Relaxed structures: RuAl2

Films of RuAl2 with (110) faces were cut to different thicknesses. Each has the bulk's composition, and bare surfaces. The in-plane lattice was held at the bulk's, and all atoms relaxed.

The (110) surface of RuAl2 (I4/mmm), 4.5 Å film, relaxed in PBE (GPAW):
6
Lattice="4.7887 -0.001 0 -2.077 3.948 0 0 0 15.2275" pbc="T T F"
Al 1.189 0.625 6.469
Al 1.523 3.321 6.469
Ru -1.039 1.974 6.55
Ru 0 0 8.677
Al 2.561 1.348 8.759
Al 0.15 2.599 8.759

The (110) surface of RuAl2 (I4/mmm), 8.9 Å film, relaxed in PBE (GPAW):
12
Lattice="4.7887 -0.001 0 -2.077 3.948 0 0 0 19.6824" pbc="T T F"
Al 1.21 0.637 6.458
Al 1.501 3.31 6.458
Ru -1.039 1.974 6.579
Ru 0 0 8.744
Al 2.561 1.347 8.725
Al 0.151 2.6 8.725
Ru -1.039 1.974 10.938
Al 1.19 0.626 10.957
Al 1.522 3.321 10.957
Ru 0 0 13.103
Al 2.54 1.336 13.224
Al 0.172 2.611 13.224

The (110) surface of RuAl2 (I4/mmm), 13.4 Å film, relaxed in PBE (GPAW):
18
Lattice="4.7887 -0.001 0 -2.077 3.948 0 0 0 24.1374" pbc="T T F"
Al 1.207 0.635 6.449
Al 1.505 3.312 6.449
Ru -1.039 1.974 6.583
Ru 0 0 8.75
Al 2.559 1.346 8.719
Al 0.153 2.601 8.719
Al 1.196 0.629 10.951
Ru -1.039 1.974 10.958
Al 1.516 3.318 10.951
Ru 0 0 13.179
Al 2.554 1.344 13.186
Al 0.157 2.603 13.186
Al 1.191 0.627 15.419
Ru -1.039 1.974 15.388
Al 1.521 3.32 15.419
Ru 0 0 17.555
Al 2.543 1.338 17.689
Al 0.168 2.609 17.689

The (110) surface of RuAl2 (I4/mmm), 17.8 Å film, relaxed in PBE (GPAW):
24
Lattice="4.7887 -0.001 0 -2.077 3.948 0 0 0 28.5924" pbc="T T F"
Al 1.205 0.634 6.438
Al 1.507 3.313 6.438
Ru -1.039 1.974 6.575
Ru 0 0 8.746
Al 2.56 1.347 8.707
Al 0.152 2.6 8.707
Al 1.195 0.629 10.941
Al 1.517 3.318 10.941
Ru -1.039 1.974 10.959
Ru 0 0 13.184
Al 2.555 1.344 13.179
Al 0.157 2.603 13.179
Al 1.195 0.629 15.414
Ru -1.039 1.974 15.409
Al 1.516 3.318 15.414
Ru 0 0 17.633
Al 2.555 1.344 17.651
Al 0.157 2.603 17.651
Ru -1.039 1.974 19.846
Al 1.19 0.626 19.885
Al 1.522 3.321 19.885
Ru 0 0 22.017
Al 2.545 1.339 22.154
Al 0.166 2.608 22.154
